Relaxed structures: GeS2

One point defect at a time was put into GeS2: Ge interstitial; H interstitial; Xe interstitial. The perfect cell has 30 atoms. Its lattice was held, and the atoms relaxed.

A neutral Ge interstitial in GeS2 (I-42d), 30-atom cell, relaxed in PBEsol:
31
Lattice="0 0 -9.0011 2.797 8.3909 -4.5006 8.3909 -2.797 -4.5006" pbc="T T T"
S 9.827 3.8 -14.651
Ge 9.302 1.497 -14.411
Ge 8.375 -2.678 -13.515
S 7.252 4.681 -12.808
S 4.28 7.199 -12.515
S 7.084 -1.297 -12.308
Ge 6.816 2.452 -12.266
S 9.236 1.846 -11.964
Ge 3.023 5.763 -11.407
Ge 8.387 5.667 -11.23
Ge 8.439 -0.034 -11.065
S 4.361 4.297 -10.341
S 4.257 -1.306 -10.225
S 1.382 1.363 -10.243
S 9.785 4.338 -10.081
S 7.162 1.243 -9.716
Ge 5.636 5.595 -9.039
Ge 5.496 0.004 -8.908
S 4.171 1.507 -7.955
S 6.964 4.203 -7.905
S 4.228 6.905 -7.898
S 6.903 -1.255 -7.746
Ge 5.61 2.803 -6.83
S 4.246 4.136 -5.677
S 1.505 1.402 -5.63
S 6.866 1.448 -5.618
S 4.275 -1.399 -5.483
Ge 2.862 2.801 -4.567
S 1.647 4.412 -3.631
S 4.087 1.389 -3.357
Ge 2.746 -0.062 -2.296

A neutral H interstitial in GeS2 (I-42d), 30-atom cell, spin-polarized, relaxed in PBEsol:
31
Lattice="0 0 -9.0011 2.797 8.3909 -4.5006 8.3909 -2.797 -4.5006" pbc="T T T"
S 9.757 4.076 -14.658
Ge 8.286 2.742 -13.619
S 6.814 4.141 -12.7
S 7.149 -1.424 -12.408
S 9.651 1.471 -12.386
S 4.339 6.944 -12.112
Ge 8.175 5.481 -11.489
Ge 8.377 0.016 -11.261
Ge 2.853 5.567 -11.206
H 10.615 4.155 -11.128
S 4.212 -1.331 -10.246
S 6.977 1.343 -10.145
S 1.481 1.353 -10.122
S 9.721 4.375 -10.107
S 7.006 6.833 -10.144
S 4.142 4.189 -10.023
Ge 5.578 -0.018 -9.074
Ge 5.566 5.562 -9.013
Ge 0.235 -0.054 -8.871
S 4.228 1.363 -7.955
S 4.277 7.071 -7.953
S 6.822 -1.463 -7.943
S 6.906 4.195 -7.872
Ge 5.572 2.734 -6.829
S 6.973 1.363 -5.77
S 4.16 4.097 -5.757
S 1.373 1.493 -5.622
Ge 2.804 2.812 -4.546
S 4.162 1.419 -3.459
S 1.522 4.244 -3.419
Ge 2.833 0.051 -2.304

A neutral Xe interstitial in GeS2 (I-42d), 30-atom cell, relaxed in PBEsol:
31
Lattice="0 0 -9.0011 2.797 8.3909 -4.5006 8.3909 -2.797 -4.5006" pbc="T T T"
S 9.212 3.804 -15.399
Ge 8.218 2.869 -13.627
Xe 11.134 5.536 -13.538
S 7.088 -1.345 -12.466
S 9.657 1.604 -12.532
S 7.002 4.374 -12.493
S 4.011 6.845 -12.468
Ge 8.458 0.076 -11.416
Ge 2.64 5.423 -11.419
Ge 8.224 5.66 -11.159
S 1.454 1.212 -10.109
S 7.173 1.3 -10.083
S 3.925 4.202 -10.082
S 9.644 4.29 -10.108
S 4.406 -1.357 -10.042
S 6.694 6.858 -10.044
Ge 11.144 5.547 -9.038
Ge 5.669 0.083 -8.948
Ge 5.429 5.419 -8.949
S 4.221 1.526 -8.088
S 6.875 3.973 -8.091
S 6.611 -0.917 -7.183
S 4.491 6.419 -7.181
Ge 5.549 2.751 -6.787
S 1.877 1.685 -6.386
S 6.771 1.424 -5.483
S 4.323 4.078 -5.487
Ge 2.882 2.629 -4.625
S 4.1 1.126 -3.491
S 1.442 3.893 -3.531
Ge 2.876 -0.158 -2.156
